Relaxed structures: BaTiO3

One point defect at a time was put into BaTiO3: O vacancy (next to 2 Ti); Ti vacancy; O interstitial. The perfect cell has 30 atoms. Its lattice was held, and the atoms relaxed.

A neutral O vacancy (next to 2 Ti) in BaTiO3 (P4mm), 30-atom cell, spin-polarized, relaxed in PBEsol (VASP):
{"group": "C2/m", "cell": {"a": 11.309, "b": 7.919, "c": 8.992, "beta": 109.43}, "sites": [["Ba", "4i", 0.0842, 0, 0.8385], ["Ba", "4i", 0.0846, 0.5, 0.8394], ["Ba", "4i", 0.2491, 0, 0.4997], ["O", "2c", 0, 0, 0.5], ["O", "4e", 0.25, 0.25, 0], ["O", "4g", 0, 0.2526, 0], ["O", "4i", 0.1636, 0, 0.1683], ["O", "4i", 0.1716, 0.5, 0.171], ["O", "8j", 0.0816, 0.2577, 0.3375], ["O", "8j", 0.1634, 0.2601, 0.6629], ["Ti", "4h", 0, 0.2369, 0.5], ["Ti", "8j", 0.167, 0.25, 0.1665]]}

A neutral Ti vacancy in BaTiO3 (P4mm), 30-atom cell, spin-polarized, relaxed in PBEsol (VASP):
29
Lattice="-3.9593 3.9593 4.0368 -3.9593 -3.9593 4.0368 3.9593 0 8.0736" pbc="T T T"
Ba -1.98 -1.98 2.305
Ba -1.98 1.98 2.305
O -0.045 0 2.532
O -3.959 -1.85 4.324
Ti -3.959 0 4.323
Ti 0.002 0 4.325
O 1.98 0 4.324
O -3.959 1.85 4.324
O -1.978 0 4.373
Ba -2.063 -2.058 6.263
O -3.933 0 6.343
Ba -2.063 2.058 6.263
O -0.041 0 6.388
O -0.047 -1.985 8.302
O -5.754 0 8.328
Ti -0.027 0 8.323
O -0.047 1.985 8.302
O -3.912 -1.985 8.421
Ti -3.933 0 8.396
O -1.98 0 8.362
O 1.794 0 8.395
O -3.912 1.985 8.421
O -3.919 0 10.334
O -0.026 0 10.38
Ba -1.897 -2.058 10.459
Ba -1.897 2.058 10.459
O -1.981 0 12.349
Ti -3.961 0 12.395
O -3.914 0 14.19
